Relaxed structures: Al2TaNbN4O2

A uniaxial stress strained Al2TaNbN4O2 along [100]. Positive strain is tensile. Indices refer to the conventional cell of the ordered crystal (P1). The atoms and the rest of the lattice relaxed, so that the only stress is the imposed one.

Al2TaNbN4O2 (P1), -0.8% uniaxial strain along [100], relaxed in PBE:
10
Lattice="5.4077 0.0001 0.0027 0.0826 -3.0554 -4.9827 0.0831 3.0635 -4.9876" pbc="T T T"
Al 4.307 -0.861 -8.197
Al 1.595 0.87 -8.198
N 0.698 -0.702 -7.739
N 3.402 0.715 -7.734
O 1.332 -1.852 -4.938
O 4.023 1.869 -4.947
N 0.675 -0.766 -2.258
N 3.377 0.771 -2.263
Nb 4.188 -0.961 -1.784
Ta 1.488 0.959 -1.782

Al2TaNbN4O2 (P1), -1.6% uniaxial strain along [100], relaxed in PBE:
10
Lattice="5.3641 0.0003 0.0062 0.0785 -3.0618 -4.9937 0.0792 3.0701 -4.9988" pbc="T T T"
Al 4.265 -0.866 -8.219
Al 1.575 0.875 -8.222
N 0.697 -0.706 -7.766
N 3.379 0.719 -7.76
O 3.972 1.86 -4.954
O 1.304 -1.843 -4.947
N 0.677 -0.771 -2.252
N 3.358 0.777 -2.255
Nb 4.15 -0.967 -1.779
Ta 1.471 0.965 -1.78

Al2TaNbN4O2 (P1), -2.4% uniaxial strain along [100], relaxed in PBE:
10
Lattice="5.3205 0.0004 0.0096 0.0744 -3.0682 -5.0038 0.0752 3.0768 -5.009" pbc="T T T"
Al 4.224 -0.871 -8.24
Al 1.556 0.881 -8.245
N 0.696 -0.71 -7.793
N 3.356 0.724 -7.785
O 1.275 -1.833 -4.956
O 3.922 1.85 -4.961
N 0.68 -0.776 -2.245
N 3.339 0.782 -2.246
Nb 4.112 -0.973 -1.774
Ta 1.455 0.971 -1.777

Al2TaNbN4O2 (P1), -2.4% uniaxial strain along [100], other dimensions held, relaxed in PBE:
10
Lattice="5.3205 0 -0.0003 0.0841 -3.0499 -4.9713 0.0843 3.0575 -4.9759" pbc="T T T"
Al 4.241 -0.874 -8.197
Al 1.573 0.882 -8.196
N 0.714 -0.708 -7.766
N 3.374 0.72 -7.761
O 1.267 -1.778 -4.925
O 3.911 1.795 -4.935
N 0.692 -0.777 -2.209
N 3.352 0.782 -2.216
Nb 4.12 -0.975 -1.768
Ta 1.464 0.972 -1.765
